Relaxed structures: WTa3O8

Films of WTa3O8 with (010) faces were cut to different thicknesses. Each has the bulk's composition, and bare surfaces. Indices refer to the conventional cell of the ordered crystal (Cmmm). On the tetragonal axes of the simpler crystal in which Ta and W aren't told apart, (010) is of the type {110}. The in-plane lattice was held at the bulk's, and all atoms relaxed.

The (010) surface of WTa3O8 (Cmmm), 3.5 Å film, relaxed in PBE (VASP):
12
Lattice="5.6934 0 0 0 7.0495 0 0 0 16.0338" pbc="T T F"
O 1.389 0 6.713
O 4.304 0 6.713
W 0 0 8.017
Ta 2.847 0 8.017
O 0 2.047 8.017
O 2.847 2.077 8.017
Ta 1.412 3.525 8.017
Ta 4.282 3.525 8.017
O 0 5.002 8.017
O 2.847 4.973 8.017
O 1.389 0 9.32
O 4.304 0 9.32

The (010) surface of WTa3O8 (Cmmm), 7.1 Å film, relaxed in PBE (VASP):
24
Lattice="5.6934 0 0 0 7.0495 0 0 0 19.576" pbc="T T F"
O 1.401 0 6.298
O 4.292 0 6.298
Ta 2.847 0 7.524
W 0 0 7.747
O 0 2.084 7.908
O 2.847 2.06 7.862
O 0 4.966 7.908
O 2.847 4.989 7.862
Ta 1.464 3.525 8.385
Ta 4.23 3.525 8.385
O 1.356 0 9.31
O 4.337 0 9.31
O 1.356 3.525 10.266
O 4.337 3.525 10.266
Ta 1.464 0 11.191
Ta 4.23 0 11.191
O 0 1.441 11.668
O 2.847 1.464 11.714
O 0 5.608 11.668
O 2.847 5.585 11.714
W 0 3.525 11.829
Ta 2.847 3.525 12.052
O 1.401 3.525 13.278
O 4.292 3.525 13.278

The (010) surface of WTa3O8 (Cmmm), 10.6 Å film, relaxed in PBE (VASP):
36
Lattice="5.6934 0 0 0 7.0495 0 0 0 23.1182" pbc="T T F"
O 1.407 0 6.605
O 4.286 0 6.605
O 2.847 2.097 7.844
O 2.847 4.952 7.844
W 0 0 7.938
Ta 2.847 0 7.919
O 0 1.994 7.928
O 0 5.056 7.928
Ta 1.358 3.525 8.145
Ta 4.335 3.525 8.145
O 1.416 0 9.457
O 4.278 0 9.457
O 1.41 3.525 10.038
O 4.283 3.525 10.038
Ta 1.394 0 11.559
Ta 4.3 0 11.559
O 0 1.517 11.559
O 2.847 1.498 11.559
W 0 3.525 11.559
Ta 2.847 3.525 11.559
O 0 5.532 11.559
O 2.847 5.551 11.559
O 1.41 3.525 13.08
O 4.283 3.525 13.08
O 1.416 0 13.661
O 4.278 0 13.661
Ta 1.358 3.525 14.973
Ta 4.335 3.525 14.973
W 0 0 15.18
Ta 2.847 0 15.199
O 0 1.994 15.19
O 0 5.056 15.19
O 2.847 2.097 15.274
O 2.847 4.952 15.274
O 1.407 0 16.513
O 4.286 0 16.513
